AgSbSn (R-3m)

AgSbSn was modelled from CuInSn (R-3m) by replacing In by Sb, then replacing Cu by Ag.

Method
The geometry is from PBEsol (VASP, 500 eV cutoff) under symmetry constraints. Values from the machine-learned potential PET-OMat-S and LDA (GPAW) follow a separate relaxation.

Computing times, on virtual CPUs of a shared Intel Xeon server
Method | k-points | One run
PBEsol (VASP) | 10×10×10 | not given
LDA (GPAW) | 10×10×10 | 4.6 min on 8 CPUs
r2SCAN (GPAW) | 10×10×10 | 16 min on 8 CPUs
HSE06 (VASP) | 5×5×5 | not given
PET-OMat-S | n/a | under 1 s on 1 CPU
One run is the wall time to compute the 6-atom cell from scratch, at fixed geometry with those k-points, plus any analysis of its bands, orbitals and charges, which differs between methods.

Optical values are for the mean permittivity over polarisations, from direct transitions, broadened by 0.1 eV or more, and lack excitons, local fields and phonons. They have a k-mesh of their own (16×16×16), which can leave them a few per cent off. Free electrons have Gaussian fillings of 0.2 eV here, and an assumed damping of 0.1 eV. In tests on known metals, the reflectance of orange or red light was typically 5 points off, but up to 30 in coloured ones such as copper and gold. In tests on known crystals, the index and extinction at 193 nm were typically 0.1 off, and at times 0.6. The density of states is a broadened average over interpolated bands, and can be 20% or more from the value at the Fermi level itself.

Structure
Trigonal, R-3m (No. 166, hexagonal axes), with a = 4.750 Å, c = 23.332 Å
Ag 6c (0, 0, 0.2509)
Sb 6c (0, 0, 0.3773)
Sn 6c (0, 0, 0.1252)

Properties
Property | Method and value
Formation energy (eV/atom) | PBEsol gives 0.046, PET-OMat-S gives 0.058, LDA gives 0.059
Volume per atom (Å³) | PBEsol gives 25.32, PET-OMat-S gives 26.68, LDA gives 24.54
Reflectance at 589 nm (%) | PBEsol gives 83.6
Refractive index at 589 nm | PBEsol gives 1.16
Extinction coefficient at 193 nm | PBEsol gives 1.95
Bulk modulus (GPa) | PET-OMat-S gives 54
Density of states at E_F (states/eV per atom) | PBEsol gives 0.29, LDA gives 0.28

It has no band gap in PBEsol. With 13×13×13 k-points in place of 10×10×10, PBEsol gives a density of states at E_F of 0.32 states/eV per atom.

Stability
At 0 K, PET-OMat-S finds no imaginary vibration in a supercell of 48 atoms. In PBEsol it is unstable against its elements.